Relaxed structures: Sn3Ge5Se8

The Sn and Ge atoms of Sn3Ge5Se8 were arranged in different patterns on the sites that they share. All patterns used one cell of 16 atoms with 8 of these sites, and the atoms and the lattice relaxed.

Sn3Ge5Se8 (Cm), Cm order with 75% unlike pairs, relaxed in r2SCAN+rVV10 (VASP):
{"group": "Cm", "cell": {"a": 9.08, "b": 7.85, "c": 11.221, "beta": 90.14}, "sites": [["Ge", "2a", 0.0603, 0, 0.6303], ["Ge", "4b", 0.1848, 0.2503, 0.3759], ["Ge", "4b", 0.3152, 0.2514, 0.8722], ["Se", "2a", 0.1308, 0, 0.8524], ["Se", "2a", 0.131, 0.5, 0.8553], ["Se", "2a", 0.3683, 0, 0.3587], ["Se", "2a", 0.3706, 0.5, 0.3585], ["Se", "4b", 0.1328, 0.2496, 0.1539], ["Se", "4b", 0.3731, 0.2583, 0.6517], ["Sn", "2a", 0.0751, 0.5, 0.6082], ["Sn", "2a", 0.4248, 0.5, 0.1157], ["Sn", "2a", 0.4273, 0, 0.1136]]}

Sn3Ge5Se8 (Cm), Cm order with 75% unlike pairs, relaxed in rev-vdW-DF2 (VASP):
{"group": "Cm", "cell": {"a": 8.829, "b": 8.008, "c": 11.297, "beta": 90.26}, "sites": [["Ge", "2a", 0.0634, 0, 0.6302], ["Ge", "4b", 0.1828, 0.2492, 0.3758], ["Ge", "4b", 0.3183, 0.2517, 0.872], ["Se", "2a", 0.1252, 0, 0.8554], ["Se", "2a", 0.1252, 0.5, 0.858], ["Se", "2a", 0.3747, 0, 0.3599], ["Se", "2a", 0.3781, 0.5, 0.3618], ["Se", "4b", 0.1378, 0.2497, 0.152], ["Se", "4b", 0.3676, 0.2579, 0.6494], ["Sn", "2a", 0.0788, 0.5, 0.6081], ["Sn", "2a", 0.4189, 0.5, 0.1164], ["Sn", "2a", 0.4227, 0, 0.1119]]}

Sn3Ge5Se8 (P1), relaxed in rev-vdW-DF2 (VASP):
16
Lattice="0.0265 4.0188 4.4084 -0.0187 -4.0163 4.4061 11.3369 0.0634 -0.035" pbc="T T T"
Ge 7.181 1.022 1.687
Se 9.719 0.952 2.142
Se 1.75 -1.012 2.279
Ge 4.288 -0.975 2.738
Ge 9.892 -0.995 3.873
Sn 10.165 2.999 4.002
Se 7.376 -0.974 4.385
Se 7.379 3.043 4.409
Se 4.126 -2.911 4.482
Se 4.103 0.977 4.477
Sn 1.374 -2.921 4.797
Ge 1.586 1.052 4.952
Ge 7.203 1.051 6.107
Se 9.731 1.08 6.54
Se 1.725 -0.886 6.677
Sn 4.532 -0.965 7.023

Sn3Ge5Se8 (Cm), Cm order with 25% unlike pairs, relaxed in r2SCAN+rVV10 (VASP):
{"group": "Cm", "cell": {"a": 9.059, "b": 7.865, "c": 11.273, "beta": 90.25}, "sites": [["Ge", "2a", 0.0649, 0.5, 0.8727], ["Ge", "2a", 0.436, 0, 0.3856], ["Ge", "2a", 0.4382, 0.5, 0.3864], ["Ge", "4b", 0.3166, 0.2497, 0.6306], ["Se", "2a", 0.1315, 0.5, 0.6541], ["Se", "2a", 0.1319, 0, 0.6484], ["Se", "2a", 0.3831, 0, 0.163], ["Se", "2a", 0.3857, 0.5, 0.163], ["Se", "4b", 0.1225, 0.2511, 0.3678], ["Se", "4b", 0.3773, 0.2419, 0.8535], ["Sn", "2a", 0.0816, 0, 0.8875], ["Sn", "4b", 0.1764, 0.2522, 0.1282]]}

Sn3Ge5Se8 (Cm), Cm order with 25% unlike pairs, relaxed in rev-vdW-DF2 (VASP):
{"group": "Cm", "cell": {"a": 8.806, "b": 8.027, "c": 11.334, "beta": 90.54}, "sites": [["Ge", "2a", 0.0688, 0.5, 0.8729], ["Ge", "2a", 0.4348, 0, 0.385], ["Ge", "2a", 0.4374, 0.5, 0.3874], ["Ge", "4b", 0.3183, 0.2493, 0.6307], ["Se", "2a", 0.1246, 0, 0.6455], ["Se", "2a", 0.125, 0.5, 0.6514], ["Se", "2a", 0.3889, 0, 0.1601], ["Se", "2a", 0.3906, 0.5, 0.1614], ["Se", "4b", 0.1304, 0.2509, 0.3701], ["Se", "4b", 0.3717, 0.2418, 0.8565], ["Sn", "2a", 0.0851, 0, 0.887], ["Sn", "4b", 0.1712, 0.2529, 0.1277]]}
